Relaxed structures: MoWCoNi2Si4

Hydrostatic pressure was applied to MoWCoNi2Si4. The atoms and the lattice relaxed at each pressure.

MoWCoNi2Si4 (C2), relaxed in r2SCAN (our DFT code):
{"group": "C2", "cell": {"a": 6.686, "b": 12.159, "c": 6.688, "beta": 113.11}, "sites": [["Co", "4c", 0.2476, 0.0979, 0.7524], ["Mo", "4c", 0.1404, 0.4164, 0.3612], ["Ni", "4c", 0.2459, 0.9197, 0.2448], ["Ni", "4c", 0.2481, 0.7349, 0.7495], ["Si", "4c", 0.1235, 0.584, 0.8695], ["Si", "4c", 0.1298, 0.2514, 0.87], ["Si", "4c", 0.131, 0.0841, 0.3764], ["Si", "4c", 0.132, 0.7512, 0.3684], ["W", "4c", 0.1428, 0.9201, 0.8558]]}

MoWCoNi2Si4 (C2), relaxed in PBEsol (our DFT code):
{"group": "C2", "cell": {"a": 6.673, "b": 12.146, "c": 6.677, "beta": 113.62}, "sites": [["Co", "4c", 0.248, 0.0983, 0.752], ["Mo", "4c", 0.1409, 0.4167, 0.3606], ["Ni", "4c", 0.246, 0.9197, 0.245], ["Ni", "4c", 0.2485, 0.7344, 0.7496], ["Si", "4c", 0.1243, 0.5833, 0.8695], ["Si", "4c", 0.1301, 0.2521, 0.8693], ["Si", "4c", 0.1308, 0.0834, 0.3756], ["Si", "4c", 0.1324, 0.752, 0.3684], ["W", "4c", 0.1437, 0.9196, 0.8552]]}

MoWCoNi2Si4 (C2), relaxed in BEEF-vdW (VASP):
{"group": "C2", "cell": {"a": 6.765, "b": 12.293, "c": 6.768, "beta": 114.26}, "sites": [["Co", "4c", 0.2485, 0.5973, 0.2517], ["Mo", "4c", 0.1423, 0.9144, 0.8587], ["Ni", "4c", 0.2465, 0.4179, 0.7459], ["Ni", "4c", 0.2489, 0.2309, 0.2497], ["Si", "4c", 0.1252, 0.0804, 0.3694], ["Si", "4c", 0.1308, 0.5805, 0.8749], ["Si", "4c", 0.1319, 0.7508, 0.3682], ["Si", "4c", 0.1331, 0.2507, 0.8671], ["W", "4c", 0.1448, 0.4173, 0.3545]]}

MoWCoNi2Si4 (C2), relaxed in HSE06 (our DFT code):
{"group": "C2", "cell": {"a": 6.668, "b": 12.185, "c": 6.669, "beta": 113.92}, "sites": [["Co", "4c", 0.2462, 0.0992, 0.7543], ["Mo", "4c", 0.1415, 0.4142, 0.36], ["Ni", "4c", 0.2449, 0.9198, 0.2444], ["Ni", "4c", 0.247, 0.7339, 0.7488], ["Si", "4c", 0.1203, 0.5829, 0.864], ["Si", "4c", 0.1308, 0.2522, 0.8697], ["Si", "4c", 0.1337, 0.7518, 0.3657], ["Si", "4c", 0.136, 0.0834, 0.3801], ["W", "4c", 0.146, 0.9222, 0.8528]]}

MoWCoNi2Si4 (C2), at 4 GPa, relaxed in r2SCAN (our DFT code):
{"group": "C2", "cell": {"a": 6.644, "b": 12.083, "c": 6.647, "beta": 113.23}, "sites": [["Co", "4c", 0.2478, 0.0981, 0.7522], ["Mo", "4c", 0.1401, 0.4166, 0.3613], ["Ni", "4c", 0.2459, 0.9197, 0.245], ["Ni", "4c", 0.2483, 0.7347, 0.7496], ["Si", "4c", 0.1238, 0.5842, 0.8697], ["Si", "4c", 0.1297, 0.2512, 0.8699], ["Si", "4c", 0.1307, 0.0843, 0.3761], ["Si", "4c", 0.1319, 0.751, 0.3686], ["W", "4c", 0.1429, 0.9198, 0.856]]}

MoWCoNi2Si4 (C2), at 4 GPa, relaxed in PBEsol (our DFT code):
{"group": "C2", "cell": {"a": 6.633, "b": 12.07, "c": 6.636, "beta": 113.78}, "sites": [["Co", "4c", 0.2481, 0.5962, 0.2519], ["Mo", "4c", 0.1406, 0.9146, 0.8607], ["Ni", "4c", 0.2462, 0.4176, 0.7453], ["Ni", "4c", 0.2485, 0.2322, 0.2497], ["Si", "4c", 0.1246, 0.0814, 0.3695], ["Si", "4c", 0.1301, 0.7498, 0.3692], ["Si", "4c", 0.1309, 0.5814, 0.8754], ["Si", "4c", 0.1324, 0.2496, 0.8685], ["W", "4c", 0.1436, 0.4173, 0.3554]]}

MoWCoNi2Si4 (C2), at 4 GPa, relaxed in BEEF-vdW (VASP):
{"group": "C2", "cell": {"a": 6.719, "b": 12.209, "c": 6.722, "beta": 114.45}, "sites": [["Co", "4c", 0.2486, 0.0995, 0.7517], ["Mo", "4c", 0.142, 0.4165, 0.359], ["Ni", "4c", 0.2466, 0.9201, 0.246], ["Ni", "4c", 0.2489, 0.7331, 0.7497], ["Si", "4c", 0.1254, 0.5828, 0.8691], ["Si", "4c", 0.131, 0.0829, 0.3748], ["Si", "4c", 0.1319, 0.2527, 0.8683], ["Si", "4c", 0.1331, 0.7525, 0.367], ["W", "4c", 0.1447, 0.9193, 0.8545]]}

MoWCoNi2Si4 (C2), at 4 GPa, relaxed in HSE06 (our DFT code):
{"group": "C2", "cell": {"a": 6.626, "b": 12.111, "c": 6.629, "beta": 114.09}, "sites": [["Co", "4c", 0.2461, 0.597, 0.2541], ["Mo", "4c", 0.1416, 0.9123, 0.8606], ["Ni", "4c", 0.2454, 0.4176, 0.744], ["Ni", "4c", 0.2468, 0.2317, 0.2489], ["Si", "4c", 0.1205, 0.081, 0.3642], ["Si", "4c", 0.1304, 0.7498, 0.3697], ["Si", "4c", 0.1341, 0.2494, 0.8659], ["Si", "4c", 0.1362, 0.5815, 0.8795], ["W", "4c", 0.1455, 0.4197, 0.3525]]}

MoWCoNi2Si4 (C2), at 8 GPa, relaxed in r2SCAN (our DFT code):
{"group": "C2", "cell": {"a": 6.604, "b": 12.015, "c": 6.608, "beta": 113.36}, "sites": [["Co", "4c", 0.2477, 0.5961, 0.2522], ["Mo", "4c", 0.1401, 0.9144, 0.8616], ["Ni", "4c", 0.2461, 0.4175, 0.745], ["Ni", "4c", 0.2482, 0.2325, 0.2496], ["Si", "4c", 0.1238, 0.0821, 0.3695], ["Si", "4c", 0.1295, 0.7489, 0.37], ["Si", "4c", 0.131, 0.5823, 0.876], ["Si", "4c", 0.1321, 0.2487, 0.8688], ["W", "4c", 0.1428, 0.4176, 0.3559]]}

MoWCoNi2Si4 (C2), at 8 GPa, relaxed in PBEsol (our DFT code):
{"group": "C2", "cell": {"a": 6.596, "b": 12.0, "c": 6.6, "beta": 113.95}, "sites": [["Co", "4c", 0.2483, 0.0984, 0.7518], ["Mo", "4c", 0.1404, 0.4167, 0.3608], ["Ni", "4c", 0.2463, 0.9198, 0.2455], ["Ni", "4c", 0.2486, 0.7343, 0.7496], ["Si", "4c", 0.1248, 0.5837, 0.8693], ["Si", "4c", 0.1302, 0.2517, 0.8691], ["Si", "4c", 0.131, 0.0838, 0.3751], ["Si", "4c", 0.1325, 0.7516, 0.3684], ["W", "4c", 0.1436, 0.9194, 0.8555]]}

MoWCoNi2Si4 (C2), at 8 GPa, relaxed in BEEF-vdW (VASP):
{"group": "C2", "cell": {"a": 6.677, "b": 12.135, "c": 6.68, "beta": 114.64}, "sites": [["Co", "4c", 0.2486, 0.0996, 0.7517], ["Mo", "4c", 0.1419, 0.4165, 0.3591], ["Ni", "4c", 0.2468, 0.9201, 0.2462], ["Ni", "4c", 0.249, 0.7331, 0.7496], ["Si", "4c", 0.1257, 0.5831, 0.8688], ["Si", "4c", 0.1313, 0.0832, 0.3745], ["Si", "4c", 0.1319, 0.2524, 0.8681], ["Si", "4c", 0.1332, 0.7523, 0.367], ["W", "4c", 0.1447, 0.9192, 0.8546]]}

MoWCoNi2Si4 (C2), at 8 GPa, relaxed in HSE06 (our DFT code):
{"group": "C2", "cell": {"a": 6.59, "b": 12.043, "c": 6.592, "beta": 114.21}, "sites": [["Co", "4c", 0.2463, 0.0993, 0.7539], ["Mo", "4c", 0.1412, 0.4147, 0.361], ["Ni", "4c", 0.2451, 0.9199, 0.2436], ["Ni", "4c", 0.2469, 0.7338, 0.7488], ["Si", "4c", 0.1208, 0.5834, 0.8645], ["Si", "4c", 0.1301, 0.2517, 0.8696], ["Si", "4c", 0.1342, 0.7514, 0.3662], ["Si", "4c", 0.136, 0.0838, 0.379], ["W", "4c", 0.1456, 0.9215, 0.8524]]}

MoWCoNi2Si4 (C2), at 12 GPa, relaxed in r2SCAN (our DFT code):
{"group": "C2", "cell": {"a": 6.57, "b": 11.952, "c": 6.574, "beta": 113.47}, "sites": [["Co", "4c", 0.2479, 0.0983, 0.7521], ["Mo", "4c", 0.1399, 0.4166, 0.3617], ["Ni", "4c", 0.2461, 0.9197, 0.245], ["Ni", "4c", 0.2483, 0.7346, 0.7495], ["Si", "4c", 0.1241, 0.5845, 0.8695], ["Si", "4c", 0.1295, 0.2509, 0.8699], ["Si", "4c", 0.131, 0.0846, 0.3758], ["Si", "4c", 0.1321, 0.7507, 0.3687], ["W", "4c", 0.1428, 0.9196, 0.8559]]}

MoWCoNi2Si4 (C2), at 12 GPa, relaxed in PBEsol (our DFT code):
{"group": "C2", "cell": {"a": 6.56, "b": 11.944, "c": 6.564, "beta": 114.08}, "sites": [["Co", "4c", 0.2482, 0.5965, 0.2519], ["Mo", "4c", 0.1405, 0.9145, 0.8608], ["Ni", "4c", 0.2464, 0.4176, 0.7455], ["Ni", "4c", 0.2486, 0.232, 0.2496], ["Si", "4c", 0.1249, 0.0816, 0.369], ["Si", "4c", 0.1302, 0.7495, 0.3691], ["Si", "4c", 0.1313, 0.5817, 0.8751], ["Si", "4c", 0.1326, 0.2494, 0.8683], ["W", "4c", 0.1437, 0.4172, 0.3553]]}

MoWCoNi2Si4 (C2), at 12 GPa, relaxed in BEEF-vdW (VASP):
{"group": "C2", "cell": {"a": 6.64, "b": 12.067, "c": 6.643, "beta": 114.84}, "sites": [["Co", "4c", 0.2487, 0.0997, 0.7518], ["Mo", "4c", 0.1417, 0.4164, 0.3592], ["Ni", "4c", 0.2469, 0.9202, 0.2464], ["Ni", "4c", 0.249, 0.733, 0.7495], ["Si", "4c", 0.1259, 0.5833, 0.8683], ["Si", "4c", 0.1316, 0.0834, 0.3745], ["Si", "4c", 0.1321, 0.2523, 0.8682], ["Si", "4c", 0.1333, 0.7521, 0.3667], ["W", "4c", 0.1447, 0.9192, 0.8546]]}

MoWCoNi2Si4 (C2), at 12 GPa, relaxed in HSE06 (our DFT code):
{"group": "C2", "cell": {"a": 6.555, "b": 11.982, "c": 6.558, "beta": 114.37}, "sites": [["Co", "4c", 0.2463, 0.0994, 0.7539], ["Mo", "4c", 0.1411, 0.4148, 0.3611], ["Ni", "4c", 0.2452, 0.9198, 0.2437], ["Ni", "4c", 0.2468, 0.7338, 0.7488], ["Si", "4c", 0.1212, 0.5836, 0.8644], ["Si", "4c", 0.1301, 0.2516, 0.8696], ["Si", "4c", 0.1344, 0.7513, 0.3661], ["Si", "4c", 0.1362, 0.084, 0.3787], ["W", "4c", 0.1456, 0.9214, 0.8524]]}

MoWCoNi2Si4 (C2), at 16 GPa, relaxed in r2SCAN (our DFT code):
{"group": "C2", "cell": {"a": 6.537, "b": 11.894, "c": 6.541, "beta": 113.57}, "sites": [["Co", "4c", 0.248, 0.5963, 0.252], ["Mo", "4c", 0.1399, 0.9144, 0.8618], ["Ni", "4c", 0.2462, 0.4176, 0.745], ["Ni", "4c", 0.2483, 0.2323, 0.2495], ["Si", "4c", 0.1242, 0.0824, 0.3694], ["Si", "4c", 0.1295, 0.7486, 0.3699], ["Si", "4c", 0.1311, 0.5826, 0.8757], ["Si", "4c", 0.1321, 0.2485, 0.8687], ["W", "4c", 0.1428, 0.4173, 0.3558]]}

MoWCoNi2Si4 (C2), at 16 GPa, relaxed in PBEsol (our DFT code):
{"group": "C2", "cell": {"a": 6.529, "b": 11.886, "c": 6.532, "beta": 114.24}, "sites": [["Co", "4c", 0.2484, 0.0988, 0.7518], ["Mo", "4c", 0.1403, 0.4167, 0.3606], ["Ni", "4c", 0.2462, 0.9198, 0.2458], ["Ni", "4c", 0.2488, 0.7341, 0.7496], ["Si", "4c", 0.1253, 0.5839, 0.8689], ["Si", "4c", 0.1305, 0.2515, 0.8688], ["Si", "4c", 0.1313, 0.084, 0.3748], ["Si", "4c", 0.1326, 0.7515, 0.3683], ["W", "4c", 0.1439, 0.9192, 0.8556]]}

MoWCoNi2Si4 (C2), at 16 GPa, relaxed in BEEF-vdW (VASP):
{"group": "C2", "cell": {"a": 6.606, "b": 12.005, "c": 6.609, "beta": 115.05}, "sites": [["Co", "4c", 0.2488, 0.0998, 0.7518], ["Mo", "4c", 0.1417, 0.4164, 0.3592], ["Ni", "4c", 0.2471, 0.9202, 0.2466], ["Ni", "4c", 0.249, 0.733, 0.7495], ["Si", "4c", 0.1263, 0.5834, 0.8682], ["Si", "4c", 0.1318, 0.0835, 0.3741], ["Si", "4c", 0.1322, 0.2521, 0.868], ["Si", "4c", 0.1335, 0.752, 0.3666], ["W", "4c", 0.1447, 0.9191, 0.8546]]}

MoWCoNi2Si4 (C2), at 16 GPa, relaxed in HSE06 (our DFT code):
{"group": "C2", "cell": {"a": 6.523, "b": 11.927, "c": 6.527, "beta": 114.53}, "sites": [["Co", "4c", 0.2461, 0.0995, 0.7541], ["Mo", "4c", 0.1411, 0.4148, 0.3612], ["Ni", "4c", 0.2454, 0.9198, 0.2437], ["Ni", "4c", 0.2466, 0.7337, 0.7487], ["Si", "4c", 0.1212, 0.5837, 0.8641], ["Si", "4c", 0.13, 0.2515, 0.8696], ["Si", "4c", 0.1347, 0.7512, 0.366], ["Si", "4c", 0.1366, 0.0842, 0.3787], ["W", "4c", 0.1455, 0.9213, 0.8524]]}
